Relaxed structures: HfTiO4

In HfTiO4, every Ti atom was replaced by V, Ge, Zr or Sn. Each began in the structure of HfTiO4, and the atoms and the lattice relaxed within its symmetry.

HfSnO4 (R-3m), held on the lattice of HfTiO4, relaxed in PBEsol (VASP):
{"group": "R-3m", "cell": {"a": 3.491, "c": 16.791}, "sites": [["Hf", "3a", 0, 0, 0], ["O", "6c", 0, 0, 0.1257], ["O", "6c", 0, 0, 0.3744], ["Sn", "3b", 0, 0, 0.5]]}
